Relaxed structures: Hf2N2S

In Hf2N2S, every S atom was replaced by Se or Te. Each began in the structure of Hf2N2S, and the atoms and the lattice relaxed within its symmetry.

Hf2N2S (Immm), relaxed in HSE06 (VASP):
{"group": "Immm", "cell": {"a": 3.49, "b": 4.109, "c": 11.419}, "sites": [["Hf", "4i", 0, 0, 0.1743], ["N", "4j", 0, 0.5, 0.2219], ["S", "2b", 0, 0.5, 0.5]]}

Hf2N2Te (Immm), unstable to distortion according to a learned potential, relaxed in HSE06 (VASP):
{"group": "Immm", "cell": {"a": 3.677, "b": 4.089, "c": 12.562}, "sites": [["Hf", "4i", 0, 0, 0.1842], ["N", "4j", 0, 0.5, 0.2305], ["Te", "2b", 0, 0.5, 0.5]]}

Hf2N2Se (Immm), held on the lattice of Hf2N2S, relaxed in HSE06 (VASP):
{"group": "Immm", "cell": {"a": 3.49, "b": 4.109, "c": 11.419}, "sites": [["Hf", "4i", 0, 0, 0.1778], ["N", "4j", 0, 0.5, 0.2205], ["Se", "2b", 0, 0.5, 0.5]]}

Hf2N2Se (Immm), held on the lattice of Hf2N2S, relaxed in PBEsol (VASP):
{"group": "Immm", "cell": {"a": 3.477, "b": 4.111, "c": 11.328}, "sites": [["Hf", "4i", 0, 0, 0.1778], ["N", "4j", 0, 0.5, 0.2188], ["Se", "2b", 0, 0.5, 0.5]]}

Hf2N2Se (Immm), held on the lattice of Hf2N2S, relaxed in r2SCAN (VASP):
{"group": "Immm", "cell": {"a": 3.495, "b": 4.119, "c": 11.417}, "sites": [["Hf", "4i", 0, 0, 0.1777], ["N", "4j", 0, 0.5, 0.2198], ["Se", "2b", 0, 0.5, 0.5]]}
